Relaxed structures: InAlN2

In strained InAlN2, one N atom in 16 (next to 3 Al and 1 In) was replaced by C, O or Si. All runs used one cell of 32 atoms, in which the atoms and the lattice normal to the strained plane relaxed.

C substituting for N (next to 3 Al and 1 In) in InAlN2 (Cm), under +1% of biaxial strain in the (10-10) plane (on the ordered crystal's own axes), 1 in 16, relaxed in PBEsol (VASP):
32
Lattice="0 -5.5071 -5.6962 0 -5.4994 5.6888 -6.6807 5.5033 0.0037" pbc="T T T"
N 0 -6.069 -3.799
In -3.321 -2.701 -3.788
Al -1.661 -5.5 -2.868
N -1.665 -3.626 -2.867
Al -5.019 0.004 -2.864
N -4.981 -3.572 -2.837
N -1.678 -6.027 -0.97
In -1.677 -2.701 -0.969
N -5.003 -0.524 -0.966
In -5.004 2.803 -0.965
In -1.66 -8.206 -0.924
In -5.02 -2.703 -0.921
N -1.696 -0.524 -0.917
N 0 -9.131 -0.013
Al -3.327 -5.472 0.002
Al 0 -5.467 -0.03
N -3.333 -3.587 -0.01
N 0 -3.573 -0.048
Al -3.353 0.031 0.006
N -3.348 1.917 -0.006
In 0 -8.173 1.895
N -3.36 -6.024 1.898
C 0 -6.025 1.91
In 0 -2.765 1.901
In -3.359 -2.697 1.904
N -3.321 -0.521 1.902
N -5.015 -3.622 2.826
Al -1.693 -5.463 2.857
N -1.7 -3.568 2.856
Al -4.988 0.04 2.861
N -4.985 -0.52 4.776
Al 0 -5.497 5.687

O substituting for N (next to 3 Al and 1 In) in InAlN2 (Cm), under +1% of biaxial strain in the (10-10) plane (on the ordered crystal's own axes), 1 in 16, relaxed in PBEsol (VASP):
32
Lattice="0 -5.5016 -5.7017 0 -5.505 5.7049 -6.6807 5.5033 -0.0016" pbc="T T T"
N 0 -6.027 -3.799
In -3.336 -2.718 -3.802
Al -1.671 -5.486 -2.851
N -5.011 -3.589 -2.861
N -1.685 -3.612 -2.853
Al -5.01 0.017 -2.853
N -1.671 -0.521 -0.952
In -1.672 -8.222 -0.936
N -1.664 -6.026 -0.935
In -5.008 -2.719 -0.937
In -1.669 -2.718 -0.948
N -5.017 -0.523 -0.937
In -5.012 2.785 -0.95
Al 0 -5.451 -0.056
Al 0 -10.986 -0.005
N 0 -9.112 -0.023
Al -3.334 -5.466 0.004
N -3.336 -3.595 -0.011
N 0 -3.595 -0.003
Al -3.346 0.037 0.002
N -3.345 1.908 -0.013
In 0 -8.307 1.91
N -3.333 -6.026 1.909
O 0 -5.943 1.904
In -3.345 -2.72 1.901
In 0 -2.717 1.909
N -3.348 -0.523 1.907
N -1.669 -3.59 2.842
Al -1.729 -5.446 2.885
N -4.996 -3.614 2.85
Al -4.952 0.057 2.883
N -5.01 -0.523 4.752

Si substituting for N (next to 3 Al and 1 In) in InAlN2 (Cm), under +1% of biaxial strain in the (10-10) plane (on the ordered crystal's own axes), 1 in 16, spin-polarized, relaxed in PBEsol (VASP):
32
Lattice="0 -5.5181 -5.8642 0 -5.4885 5.8367 -6.6807 5.5033 0.0137" pbc="T T T"
N 0 -6.098 -3.946
In -3.293 -2.688 -3.921
Al -1.661 -5.55 -2.993
Al -5.02 -0.047 -2.979
N -1.722 -3.684 -2.91
N -4.939 -3.507 -2.881
N -1.7 -6.007 -1.086
N -4.98 -0.504 -1.072
In -1.703 -2.688 -1.04
In -4.977 2.815 -1.026
In -1.656 -8.19 -0.947
N -4.907 -6.017 -0.887
In -5.025 -2.687 -0.933
N -1.773 -0.514 -0.874
Al 0 -5.386 -0.353
N 0 -9.197 -0.111
N 0 -3.511 -0.093
Al -3.286 -5.434 0.044
N -3.327 -3.552 0.01
Al 0 -0.044 -0.031
N -3.353 1.951 0.024
Al -3.394 0.069 0.058
In 0 -8.54 1.892
Si 0 -6.076 1.947
N -3.383 -6.003 1.941
In 0 -2.848 1.933
In -3.387 -2.674 1.929
N -3.298 -0.5 1.955
N -4.959 -3.669 2.941
N -1.741 -3.493 2.969
Al -1.956 -5.354 3.127
Al -4.725 0.149 3.141
